Relaxed structures: Ge3Si

In Ge3Si, every Ge atom was replaced by C or Sn. Each began in the structure of Ge3Si, and the atoms and the lattice relaxed within its symmetry.

Ge3Si (Imm2), relaxed in PBEsol (GPAW):
{"group": "Imm2", "cell": {"a": 3.964, "b": 13.054, "c": 6.847}, "sites": [["Ge", "4d", 0, 0.1574, 0.6629], ["Ge", "4d", 0, 0.3466, 0.6708], ["Ge", "4d", 0, 0.4062, 0.332], ["Si", "4d", 0, 0.0913, 0.3344]]}

Ge3Si (Imm2), relaxed in LDA (VASP):
{"group": "Imm2", "cell": {"a": 3.943, "b": 12.987, "c": 6.813}, "sites": [["Ge", "4d", 0, 0.1574, 0.3372], ["Ge", "4d", 0, 0.3466, 0.3291], ["Ge", "4d", 0, 0.4061, 0.668], ["Si", "4d", 0, 0.0914, 0.6656]]}

Ge3Si (Imm2), relaxed in OFR2 (VASP):
{"group": "Imm2", "cell": {"a": 3.942, "b": 12.999, "c": 6.809}, "sites": [["Ge", "4d", 0, 0.1569, 0.6629], ["Ge", "4d", 0, 0.3459, 0.6708], ["Ge", "4d", 0, 0.4063, 0.3324], ["Si", "4d", 0, 0.0915, 0.3339]]}

C3Si (Imm2), unstable to distortion according to a learned potential, relaxed in PBEsol (GPAW):
{"group": "Imm2", "cell": {"a": 2.713, "b": 10.993, "c": 4.885}, "sites": [["C", "4d", 0, 0.1697, 0.6946], ["C", "4d", 0, 0.3267, 0.6313], ["C", "4d", 0, 0.3522, 0.3413], ["Si", "4d", 0, 0.1058, 0.3328]]}

C3Si (Imm2), unstable to distortion according to a learned potential, relaxed in LDA (VASP):
{"group": "Imm2", "cell": {"a": 2.701, "b": 10.909, "c": 4.857}, "sites": [["C", "4d", 0, 0.1476, 0.6589], ["C", "4d", 0, 0.1731, 0.3685], ["C", "4d", 0, 0.3305, 0.3054], ["Si", "4d", 0, 0.394, 0.6673]]}

C3Si (Imm2), unstable to distortion according to a learned potential, relaxed in OFR2 (VASP):
{"group": "Imm2", "cell": {"a": 2.736, "b": 11.019, "c": 4.894}, "sites": [["C", "4d", 0, 0.1663, 0.6937], ["C", "4d", 0, 0.3305, 0.633], ["C", "4d", 0, 0.3547, 0.3418], ["Si", "4d", 0, 0.1056, 0.3316]]}

Sn3Si (Imm2), relaxed in PBEsol (GPAW):
{"group": "Imm2", "cell": {"a": 4.416, "b": 14.454, "c": 7.637}, "sites": [["Si", "4d", 0, 0.4158, 0.6602], ["Sn", "4d", 0, 0.0952, 0.6722], ["Sn", "4d", 0, 0.1425, 0.3183], ["Sn", "4d", 0, 0.3379, 0.3493]]}

Sn3Si (Imm2), relaxed in LDA (VASP):
{"group": "Imm2", "cell": {"a": 4.402, "b": 14.405, "c": 7.609}, "sites": [["Si", "4d", 0, 0.4159, 0.3397], ["Sn", "4d", 0, 0.0952, 0.3278], ["Sn", "4d", 0, 0.1427, 0.6815], ["Sn", "4d", 0, 0.3379, 0.651]]}

Sn3Si (Imm2), relaxed in OFR2 (VASP):
{"group": "Imm2", "cell": {"a": 4.406, "b": 14.46, "c": 7.631}, "sites": [["Si", "4d", 0, 0.0842, 0.3393], ["Sn", "4d", 0, 0.1613, 0.6509], ["Sn", "4d", 0, 0.3564, 0.6815], ["Sn", "4d", 0, 0.405, 0.3284]]}
